Crystal record: Cr2NiGe (P4/mmm)

This crystal was modelled from Mn2NiGe (P4/mmm) by replacing Mn by Cr.

Structure relaxed by PBEsol in the program VASP. Relaxed separately: r2SCAN (VASP) and LDA (GPAW).

Computing times, on virtual CPUs of a shared Intel Xeon server
Method | k-points | One run
PBEsol (VASP) | 10×10×10 | not given
LDA (GPAW) | 10×10×10 | 97 s on 2 CPUs
r2SCAN (VASP) | 10×10×10 | not given
RPA@PBEsol (VASP) | n/a | not given
PBEsol+DMFT (w2dynamics) | 20×20×16 | not given
One run is the wall time to compute the 4-atom cell from scratch, at fixed geometry with those k-points, plus any analysis of its bands, orbitals and charges, which differs between methods. The RPA's time for a cell covers about twenty starts of its program, on the primitive cell and several k-meshes, which count as one run. DMFT's k-points and times are for primitive cells, which can have fewer atoms, and one run covers its bands and all the iterations of its loop.

The properties listed below are for a state with no moment on Cr or Ni. Bulk Cr2NiGe was computed without spin, since parallel spins gain little or nothing in it. At its relaxed geometry under PBEsol, an antiparallel start keeps its moments and ends about 10 meV per magnetic atom lower, which may be the k-mesh's error, so whether it is magnetic is left open. The Fermi velocity is from interpolated bands, which at times puts it 10 to 20% too low. The density of states is a broadened average over interpolated bands, and can be 20% or more from the value at the Fermi level itself.

data_Cr2NiGe
_symmetry_space_group_name_H-M 'P4/mmm'
_symmetry_Int_Tables_number 123
_cell_length_a 3.409
_cell_length_b 3.409
_cell_length_c 3.963
_cell_angle_alpha 90
_cell_angle_beta 90
_cell_angle_gamma 90
loop_
_atom_site_label
_atom_site_fract_x
_atom_site_fract_y
_atom_site_fract_z
Cr1 0 0.5 0.5
Ni1 0 0 0
Ge1 0.5 0.5 0

Property | PBEsol | r2SCAN | LDA
Formation energy (eV/atom) | −0.048 | 0.132 | −0.052
Volume per atom (Å³) | 11.51 | 11.61 | 11.22
Density of states at E_F (states/eV per atom) | 0.86 | 0.67 | 0.84
Highest phonon at Γ (cm⁻¹) | 315 | n/a | 321
Mean Fermi velocity (10⁵ m/s) | 3.0 | 3.6 | 3.1

It has no band gap in PBEsol, and the states at the Fermi level are mainly Cr d. Dynamical mean-field theory (PBEsol+DMFT in w2dynamics; U = 4.5 eV and J = 0.7 eV on Cr d; U = 8.5 eV and J = 0.93 eV on Ni d) describes the paramagnet at 600 K. Such results depend on U and J. The paramagnet is a Fermi liquid. It has a mass enhancement of 1.4 and no large unscreened d moment.

At 0 K, PBEsol finds it unstable against strain, though PBEsol in the program GPAW finds no imaginary vibration at the zone centre. The RPA's numerical error is about 5 meV per atom in a crystal with a clear gap and 15 in one without (40 in a magnetic metal), or at times three times that, so it doesn't resolve smaller differences. Its formation energies count from magnetic elements whose own energies can be 0.1 to 0.2 eV per atom off. In RPA@PBEsol (VASP), at the PBEsol geometry and so with some strain energy, this crystal's formation energy from the elements is −0.024 eV/atom.